CaMn3Ti4O12 (Im-3)

This crystal was modelled from CaFe3Ti4O12 (Im-3) by replacing Fe by Mn.

The geometry is from r2SCAN (VASP, 520 eV cutoff) under symmetry constraints. Single-point runs followed with the hybrid HSE06 (VASP).

Computing times, on virtual CPUs of a shared AMD EPYC server
Method | k-points | One run
r2SCAN (VASP) | 4×4×4 | not given
r2SCAN+rVV10 (VASP) | 4×4×4 | not given
mBEEF (VASP) | 4×4×4 | not given
HSE12s (VASP) | 2×2×2 | not given
HSE06 (VASP) | 2×2×2 | not given
PBEsol+DMFT (w2dynamics) | 6×6×6 | 12 min on 8 CPUs
One run is the wall time to compute the 20-atom cell from scratch, at fixed geometry with those k-points, plus any analysis of its bands, orbitals and charges, which differs between methods. DMFT's k-points and times are for primitive cells, which can have fewer atoms, and one run covers its bands and all the iterations of its loop.

A machine-learned potential finds that this structure, once disturbed, distorts and gains at least 9 meV per atom. The formation energy's elemental references include antiferromagnetic fcc Mn. The spins were started parallel, and another order may lie lower.

The crystal is cubic (Im-3). Its primitive cell in POSCAR format:
CaMn3Ti4O12
1.0
-3.7547 3.7547 3.7547
3.7547 -3.7547 3.7547
3.7547 3.7547 -3.7547
O Ca Ti Mn
12 1 4 3
Direct
0.1888 0.7026 0.8913
0.8112 0.2974 0.1087
0.8112 0.7026 0.5138
0.1888 0.2974 0.4862
0.2974 0.1087 0.8112
0.7026 0.8913 0.1888
0.2974 0.4862 0.1888
0.7026 0.5138 0.8112
0.4862 0.1888 0.2974
0.5138 0.8112 0.7026
0.1087 0.8112 0.2974
0.8913 0.1888 0.7026
0 0 0
0.5 0 0
0.5 0.5 0.5
0 0.5 0
0 0 0.5
0.5 0.5 0
0.5 0 0.5
0 0.5 0.5

Method | Band gap (eV) | Formation energy (eV/atom) | Spin moment per atom (μB) | Volume per atom (Å³)
r2SCAN | 0.43 | −2.989 | 0.75 | 10.59
HSE06 | 1.70 | n/a | 0.75 | n/a

In r2SCAN the valence edge is mainly Mn d and O p; the conduction edge is mainly Ti d. The hybrid HSE12s in the program VASP disagrees on the band gap, giving 2.29 eV. Local-orbital optB88-vdW in the program SIESTA disagrees on the band gap, giving 0.00 eV. Dynamical mean-field theory (PBEsol+DMFT in w2dynamics; U = 6.8 eV and J = 0.76 eV on Mn d; a static U of 8 eV on O p) describes the paramagnet at 600 K. Such results depend on U and J, and a gap is typically 0.6 eV off. The paramagnet is an insulator, whose states are 50% Mn d just below the gap and 1% just above. It has a gap of about 1.6 eV and unscreened d moments of up to 4.8 μB.

At 0 K, the machine-learned potential PET-OMat-S finds it unstable, with imaginary vibration at the zone centre (down to 108i cm⁻¹).